Na2LiO3 (Cm)

This crystal was derived from LiO (C2/m) by replacing 66.7% of the Li by Na in an ordered pattern.

r2SCAN: meta-GGA DFT (our DFT code), gave the structure
HSE06: hybrid DFT (our DFT code), at the r2SCAN geometry
PBEsol: plane-wave DFT (our DFT code), relaxed for itself

Computing times, on virtual CPUs of a shared AMD EPYC server
Method | k-points | One run
r2SCAN (our DFT code) | 7×7×7 | 2.6 min on 1 CPU
PBEsol (our DFT code) | 7×7×7 | 74 s on 1 CPU
r2SCAN+D3(BJ) (our DFT code) | 7×7×7 | 80 s on 1 CPU
HISS (our DFT code) | 4×4×4 | 2 min on 1 CPU
HSE06 (our DFT code) | 4×4×4 | 1.8 min on 1 CPU
RPA@r2SCAN (VASP) | n/a | not given
One run is the wall time to compute the 12-atom cell from scratch, at fixed geometry with those k-points, plus any analysis of its bands, orbitals and charges, which differs between methods. The RPA's time for a cell covers about twenty starts of its program, on the primitive cell and several k-meshes, which count as one run.

The cell's proportions changed by 23% as it relaxed.

Monoclinic, Cm (No. 8), with a = 5.971 Å, b = 10.948 Å, c = 4.943 Å, β = 111.9°
Na 2a (0.777, 0, 0.813), 4b (0.273, 0.1720, 0.787), 2a (0.285, 0, 0.329)
Li 4b (0.258, 0.3369, 0.342)
O 2a (0.873, 0, 0.297), 4b (0.417, 0.1905, 0.265), 2a (0.053, 0, 0.609), 4b (0.057, 0.3378, 0.581)

Li has 4 O at 1.95 to 1.97 Å.

Property | r2SCAN | HSE06 | PBEsol
Band gap (eV) | 2.24 | 3.60 | 1.69
Formation energy (eV/atom) | −1.236 | n/a | −1.151
Volume per atom (Å³) | 12.49 | n/a | 12.59
Mean static permittivity | 5.1 | n/a | 5.6
Harmonic-mean electron mass (m_e) | 0.696 | n/a | 0.682
Long-wavelength refractive index | 1.55 | n/a | 1.62

In r2SCAN the gap is direct in this ordered cell; the valence edge is mainly O p; the conduction edge is mainly Na s and O p. The hybrid HISS in our DFT code disagrees on the band gap, giving 4.64 eV. Local-orbital PBEsol+D3 in the program SIESTA has no result, as its relaxation didn't settle in 14 steps.

At 0 K, r2SCAN finds no imaginary vibration at the zone centre, though PBEsol finds almost no stiffness against one strain. The RPA's numerical error is about 5 meV per atom in a crystal with a clear gap and 15 in one without, or at times three times that, so it doesn't resolve smaller differences. In RPA@r2SCAN (VASP), at the r2SCAN geometry, this crystal's formation energy from the elements is −1.334 eV/atom.